Relaxed structures: Lu4FeZn3

In Lu4FeZn3, every Zn atom was replaced by Mg or Cd. Each began in the structure of Lu4FeZn3, and the atoms and the lattice relaxed within its symmetry.

Lu4FeZn3 (P4/mmm), relaxed in r2SCAN (our DFT code):
{"group": "P4/mmm", "cell": {"a": 3.37, "c": 13.893}, "sites": [["Fe", "1c", 0.5, 0.5, 0], ["Lu", "2g", 0, 0, 0.1108], ["Lu", "2g", 0, 0, 0.3703], ["Zn", "1d", 0.5, 0.5, 0.5], ["Zn", "2h", 0.5, 0.5, 0.2416]]}

Lu4FeZn3 (P4/mmm), relaxed in GAM (VASP):
{"group": "P4/mmm", "cell": {"a": 3.469, "c": 14.269}, "sites": [["Fe", "1c", 0.5, 0.5, 0], ["Lu", "2g", 0, 0, 0.1112], ["Lu", "2g", 0, 0, 0.3707], ["Zn", "1d", 0.5, 0.5, 0.5], ["Zn", "2h", 0.5, 0.5, 0.241]]}

Lu4FeZn3 (P4/mmm), relaxed in r2SCAN+rVV10 (our DFT code):
{"group": "P4/mmm", "cell": {"a": 3.354, "c": 13.817}, "sites": [["Fe", "1c", 0.5, 0.5, 0], ["Lu", "2g", 0, 0, 0.1111], ["Lu", "2g", 0, 0, 0.3702], ["Zn", "1d", 0.5, 0.5, 0.5], ["Zn", "2h", 0.5, 0.5, 0.2414]]}

Lu4FeZn3 (P4/mmm), relaxed in HSE06 (our DFT code):
{"group": "P4/mmm", "cell": {"a": 3.404, "c": 14.171}, "sites": [["Fe", "1c", 0.5, 0.5, 0], ["Lu", "2g", 0, 0, 0.1094], ["Lu", "2g", 0, 0, 0.3712], ["Zn", "1d", 0.5, 0.5, 0.5], ["Zn", "2h", 0.5, 0.5, 0.2399]]}

Lu4FeMg3 (P4/mmm), relaxed in PBEsol (our DFT code):
{"group": "P4/mmm", "cell": {"a": 3.275, "c": 17.042}, "sites": [["Fe", "1c", 0.5, 0.5, 0], ["Lu", "2g", 0, 0, 0.0901], ["Lu", "2g", 0, 0, 0.3648], ["Mg", "1d", 0.5, 0.5, 0.5], ["Mg", "2h", 0.5, 0.5, 0.2314]]}

Lu4FeMg3 (P4/mmm), relaxed in GAM (VASP) (doubtful: it relaxed to a cell whose proportions differ from the given one's by over 8%):
{"group": "P4/mmm", "cell": {"a": 3.457, "c": 16.28}, "sites": [["Fe", "1c", 0.5, 0.5, 0], ["Lu", "2g", 0, 0, 0.0977], ["Lu", "2g", 0, 0, 0.3663], ["Mg", "1d", 0.5, 0.5, 0.5], ["Mg", "2h", 0.5, 0.5, 0.2328]]}

Lu4FeMg3 (P4/mmm), relaxed in r2SCAN+rVV10 (our DFT code):
{"group": "P4/mmm", "cell": {"a": 3.304, "c": 16.99}, "sites": [["Fe", "1c", 0.5, 0.5, 0], ["Lu", "2g", 0, 0, 0.0907], ["Lu", "2g", 0, 0, 0.3645], ["Mg", "1d", 0.5, 0.5, 0.5], ["Mg", "2h", 0.5, 0.5, 0.2306]]}

Lu4FeMg3 (P4/mmm), relaxed in HSE06 (our DFT code):
{"group": "P4/mmm", "cell": {"a": 3.355, "c": 17.078}, "sites": [["Fe", "1c", 0.5, 0.5, 0], ["Lu", "2g", 0, 0, 0.0908], ["Lu", "2g", 0, 0, 0.3639], ["Mg", "1d", 0.5, 0.5, 0.5], ["Mg", "2h", 0.5, 0.5, 0.2308]]}

Lu4FeCd3 (P4/mmm), relaxed in PBEsol (our DFT code):
{"group": "P4/mmm", "cell": {"a": 3.306, "c": 15.768}, "sites": [["Cd", "1d", 0.5, 0.5, 0.5], ["Cd", "2h", 0.5, 0.5, 0.2341], ["Fe", "1c", 0.5, 0.5, 0], ["Lu", "2g", 0, 0, 0.0975], ["Lu", "2g", 0, 0, 0.3658]]}

Lu4FeCd3 (P4/mmm), relaxed in GAM (VASP):
{"group": "P4/mmm", "cell": {"a": 3.463, "c": 16.192}, "sites": [["Cd", "1d", 0.5, 0.5, 0.5], ["Cd", "2h", 0.5, 0.5, 0.2322], ["Fe", "1c", 0.5, 0.5, 0], ["Lu", "2g", 0, 0, 0.0982], ["Lu", "2g", 0, 0, 0.3661]]}

Lu4FeCd3 (P4/mmm), relaxed in r2SCAN+rVV10 (our DFT code):
{"group": "P4/mmm", "cell": {"a": 3.33, "c": 15.755}, "sites": [["Cd", "1d", 0.5, 0.5, 0.5], ["Cd", "2h", 0.5, 0.5, 0.2329], ["Fe", "1c", 0.5, 0.5, 0], ["Lu", "2g", 0, 0, 0.0978], ["Lu", "2g", 0, 0, 0.3655]]}

Lu4FeCd3 (P4/mmm), relaxed in HSE06 (our DFT code):
{"group": "P4/mmm", "cell": {"a": 3.395, "c": 15.876}, "sites": [["Cd", "1d", 0.5, 0.5, 0.5], ["Cd", "2h", 0.5, 0.5, 0.2324], ["Fe", "1c", 0.5, 0.5, 0], ["Lu", "2g", 0, 0, 0.0977], ["Lu", "2g", 0, 0, 0.3657]]}

Lu4FeMg3 (P4/mmm), held on the lattice of Lu4FeZn3, relaxed in r2SCAN (our DFT code):
{"group": "P4/mmm", "cell": {"a": 3.37, "c": 13.894}, "sites": [["Fe", "1c", 0.5, 0.5, 0], ["Lu", "2g", 0, 0, 0.104], ["Lu", "2g", 0, 0, 0.3716], ["Mg", "1d", 0.5, 0.5, 0.5], ["Mg", "2h", 0.5, 0.5, 0.2387]]}

Lu4FeMg3 (P4/mmm), held on the lattice of Lu4FeZn3, relaxed in PBEsol (our DFT code):
{"group": "P4/mmm", "cell": {"a": 3.33, "c": 13.839}, "sites": [["Fe", "1c", 0.5, 0.5, 0], ["Lu", "2g", 0, 0, 0.1037], ["Lu", "2g", 0, 0, 0.3716], ["Mg", "1d", 0.5, 0.5, 0.5], ["Mg", "2h", 0.5, 0.5, 0.239]]}

Lu4FeMg3 (P4/mmm), held on the lattice of Lu4FeZn3, relaxed in GAM (VASP):
{"group": "P4/mmm", "cell": {"a": 3.469, "c": 14.268}, "sites": [["Fe", "1c", 0.5, 0.5, 0], ["Lu", "2g", 0, 0, 0.1061], ["Lu", "2g", 0, 0, 0.3697], ["Mg", "1d", 0.5, 0.5, 0.5], ["Mg", "2h", 0.5, 0.5, 0.2376]]}

Lu4FeMg3 (P4/mmm), held on the lattice of Lu4FeZn3, relaxed in r2SCAN+rVV10 (our DFT code):
{"group": "P4/mmm", "cell": {"a": 3.354, "c": 13.817}, "sites": [["Fe", "1c", 0.5, 0.5, 0], ["Lu", "2g", 0, 0, 0.1041], ["Lu", "2g", 0, 0, 0.3716], ["Mg", "1d", 0.5, 0.5, 0.5], ["Mg", "2h", 0.5, 0.5, 0.2387]]}

Lu4FeMg3 (P4/mmm), held on the lattice of Lu4FeZn3, relaxed in HSE06 (our DFT code):
{"group": "P4/mmm", "cell": {"a": 3.403, "c": 14.171}, "sites": [["Fe", "1c", 0.5, 0.5, 0], ["Lu", "2g", 0, 0, 0.1033], ["Lu", "2g", 0, 0, 0.3707], ["Mg", "1d", 0.5, 0.5, 0.5], ["Mg", "2h", 0.5, 0.5, 0.2374]]}
